Relaxed structures: In2BNP2

In In2BNP2, every P atom was replaced by As or Sb. Each began in the structure of In2BNP2, and the atoms and the lattice relaxed within its symmetry.

In2BNP2 (Cm), relaxed in SCAN+rVV10 (VASP):
{"group": "Cm", "cell": {"a": 11.813, "b": 3.576, "c": 5.274, "beta": 114.7}, "sites": [["B", "2a", 0.4752, 0.5, 0.0133], ["In", "2a", 0.1807, 0.5, 0.7025], ["In", "2a", 0.347, 0, 0.3017], ["N", "2a", 0.3604, 0.5, 0.0691], ["P", "2a", 0.1435, 0, 0.3475], ["P", "2a", 0.4932, 0, 0.8159]]}

In2BNP2 (Cm), relaxed in r2SCAN+SOC (our DFT code):
{"group": "Cm", "cell": {"a": 11.844, "b": 3.601, "c": 5.293, "beta": 114.66}, "sites": [["B", "2a", 0.4748, 0.5, 0.0142], ["In", "2a", 0.1809, 0.5, 0.7015], ["In", "2a", 0.3473, 0, 0.3007], ["N", "2a", 0.3603, 0.5, 0.0696], ["P", "2a", 0.1436, 0, 0.3477], ["P", "2a", 0.4931, 0, 0.8162]]}

In2BNP2 (Cm), relaxed in LDA (SIESTA):
{"group": "Cm", "cell": {"a": 11.785, "b": 3.55, "c": 5.261, "beta": 114.83}, "sites": [["B", "2a", 0.4754, 0.5, 0.0118], ["In", "2a", 0.1805, 0.5, 0.7033], ["In", "2a", 0.3473, 0, 0.3014], ["N", "2a", 0.3603, 0.5, 0.0696], ["P", "2a", 0.1433, 0, 0.3459], ["P", "2a", 0.4933, 0, 0.8179]]}

In2BNAs2 (Cm), relaxed in PBEsol (our DFT code):
{"group": "Cm", "cell": {"a": 12.127, "b": 3.666, "c": 5.437, "beta": 114.42}, "sites": [["As", "2a", 0.144, 0, 0.3466], ["As", "2a", 0.4921, 0, 0.8143], ["B", "2a", 0.4692, 0.5, 0.0127], ["In", "2a", 0.1855, 0.5, 0.7128], ["In", "2a", 0.349, 0, 0.2929], ["N", "2a", 0.3601, 0.5, 0.0707]]}

In2BNAs2 (Cm), relaxed in r2SCAN+SOC (our DFT code):
{"group": "Cm", "cell": {"a": 12.151, "b": 3.714, "c": 5.425, "beta": 114.23}, "sites": [["As", "2a", 0.1451, 0, 0.351], ["As", "2a", 0.4921, 0, 0.812], ["B", "2a", 0.469, 0.5, 0.0137], ["In", "2a", 0.1856, 0.5, 0.7106], ["In", "2a", 0.3483, 0, 0.2918], ["N", "2a", 0.3599, 0.5, 0.0709]]}

In2BNAs2 (Cm), relaxed in HSE06 (our DFT code):
{"group": "Cm", "cell": {"a": 12.126, "b": 3.705, "c": 5.406, "beta": 114.24}, "sites": [["As", "2a", 0.145, 0, 0.3508], ["As", "2a", 0.4922, 0, 0.813], ["B", "2a", 0.4689, 0.5, 0.0129], ["In", "2a", 0.1859, 0.5, 0.7107], ["In", "2a", 0.3484, 0, 0.2916], ["N", "2a", 0.3596, 0.5, 0.071]]}

In2BNAs2 (Cm), relaxed in LDA (SIESTA):
{"group": "Cm", "cell": {"a": 12.084, "b": 3.66, "c": 5.412, "beta": 114.42}, "sites": [["As", "2a", 0.1444, 0, 0.3488], ["As", "2a", 0.4916, 0, 0.8125], ["B", "2a", 0.4701, 0.5, 0.0122], ["In", "2a", 0.1855, 0.5, 0.7135], ["In", "2a", 0.3483, 0, 0.2917], ["N", "2a", 0.3601, 0.5, 0.0712]]}

In2BNSb2 (Cm), relaxed in PBEsol (our DFT code):
{"group": "Cm", "cell": {"a": 12.827, "b": 3.817, "c": 5.789, "beta": 113.99}, "sites": [["B", "2a", 0.4601, 0.5, 0.011], ["In", "2a", 0.1949, 0.5, 0.7388], ["In", "2a", 0.3509, 0, 0.2739], ["N", "2a", 0.3598, 0.5, 0.073], ["Sb", "2a", 0.1452, 0, 0.3483], ["Sb", "2a", 0.4891, 0, 0.8049]]}

In2BNSb2 (Cm), relaxed in SCAN+rVV10 (VASP):
{"group": "Cm", "cell": {"a": 12.852, "b": 3.843, "c": 5.768, "beta": 113.89}, "sites": [["B", "2a", 0.4587, 0.5, 0.0093], ["In", "2a", 0.1937, 0.5, 0.736], ["In", "2a", 0.3517, 0, 0.276], ["N", "2a", 0.3594, 0.5, 0.0718], ["Sb", "2a", 0.1467, 0, 0.3523], ["Sb", "2a", 0.4898, 0, 0.8044]]}

In2BNSb2 (Cm), relaxed in r2SCAN+SOC (our DFT code):
{"group": "Cm", "cell": {"a": 12.877, "b": 3.891, "c": 5.764, "beta": 113.71}, "sites": [["B", "2a", 0.4595, 0.5, 0.0112], ["In", "2a", 0.1953, 0.5, 0.7361], ["In", "2a", 0.3496, 0, 0.2725], ["N", "2a", 0.3596, 0.5, 0.0727], ["Sb", "2a", 0.1463, 0, 0.3542], ["Sb", "2a", 0.4897, 0, 0.8034]]}

In2BNSb2 (Cm), relaxed in HSE06 (our DFT code):
{"group": "Cm", "cell": {"a": 12.818, "b": 3.858, "c": 5.762, "beta": 113.76}, "sites": [["B", "2a", 0.4598, 0.5, 0.0109], ["In", "2a", 0.1955, 0.5, 0.7366], ["In", "2a", 0.3504, 0, 0.2735], ["N", "2a", 0.3591, 0.5, 0.0727], ["Sb", "2a", 0.1456, 0, 0.352], ["Sb", "2a", 0.4896, 0, 0.8043]]}

In2BNSb2 (Cm), relaxed in LDA (SIESTA):
{"group": "Cm", "cell": {"a": 12.755, "b": 3.804, "c": 5.768, "beta": 113.97}, "sites": [["B", "2a", 0.4616, 0.5, 0.0111], ["In", "2a", 0.1947, 0.5, 0.7392], ["In", "2a", 0.35, 0, 0.2734], ["N", "2a", 0.3599, 0.5, 0.0738], ["Sb", "2a", 0.1454, 0, 0.3498], ["Sb", "2a", 0.4884, 0, 0.8027]]}

In2BNAs2 (Cm), held on the lattice of In2BNP2, relaxed in r2SCAN (our DFT code):
{"group": "Cm", "cell": {"a": 11.847, "b": 3.601, "c": 5.295, "beta": 114.65}, "sites": [["As", "2a", 0.1451, 0, 0.3489], ["As", "2a", 0.4915, 0, 0.8123], ["B", "2a", 0.4703, 0.5, 0.0116], ["In", "2a", 0.1848, 0.5, 0.7122], ["In", "2a", 0.3487, 0, 0.2927], ["N", "2a", 0.3596, 0.5, 0.0724]]}

In2BNAs2 (Cm), held on the lattice of In2BNP2, relaxed in PBEsol (our DFT code):
{"group": "Cm", "cell": {"a": 11.813, "b": 3.564, "c": 5.282, "beta": 114.77}, "sites": [["As", "2a", 0.1445, 0, 0.3453], ["As", "2a", 0.4915, 0, 0.814], ["B", "2a", 0.4703, 0.5, 0.0104], ["In", "2a", 0.1846, 0.5, 0.7141], ["In", "2a", 0.3493, 0, 0.2936], ["N", "2a", 0.3598, 0.5, 0.0725]]}

In2BNAs2 (Cm), held on the lattice of In2BNP2, relaxed in r2SCAN+SOC (our DFT code):
{"group": "Cm", "cell": {"a": 11.844, "b": 3.601, "c": 5.293, "beta": 114.66}, "sites": [["As", "2a", 0.1452, 0, 0.349], ["As", "2a", 0.4915, 0, 0.8122], ["B", "2a", 0.4703, 0.5, 0.0116], ["In", "2a", 0.1848, 0.5, 0.7122], ["In", "2a", 0.3487, 0, 0.2926], ["N", "2a", 0.3596, 0.5, 0.0725]]}

In2BNAs2 (Cm), held on the lattice of In2BNP2, relaxed in HSE06 (our DFT code):
{"group": "Cm", "cell": {"a": 11.815, "b": 3.587, "c": 5.278, "beta": 114.66}, "sites": [["As", "2a", 0.1451, 0, 0.3486], ["As", "2a", 0.4916, 0, 0.813], ["B", "2a", 0.4702, 0.5, 0.0109], ["In", "2a", 0.1851, 0.5, 0.7124], ["In", "2a", 0.3488, 0, 0.2926], ["N", "2a", 0.3593, 0.5, 0.0725]]}

In2BNAs2 (Cm), held on the lattice of In2BNP2, relaxed in LDA (SIESTA):
{"group": "Cm", "cell": {"a": 11.784, "b": 3.55, "c": 5.261, "beta": 114.84}, "sites": [["As", "2a", 0.1448, 0, 0.3473], ["As", "2a", 0.491, 0, 0.8122], ["B", "2a", 0.4711, 0.5, 0.01], ["In", "2a", 0.1846, 0.5, 0.715], ["In", "2a", 0.3484, 0, 0.2925], ["N", "2a", 0.36, 0.5, 0.073]]}
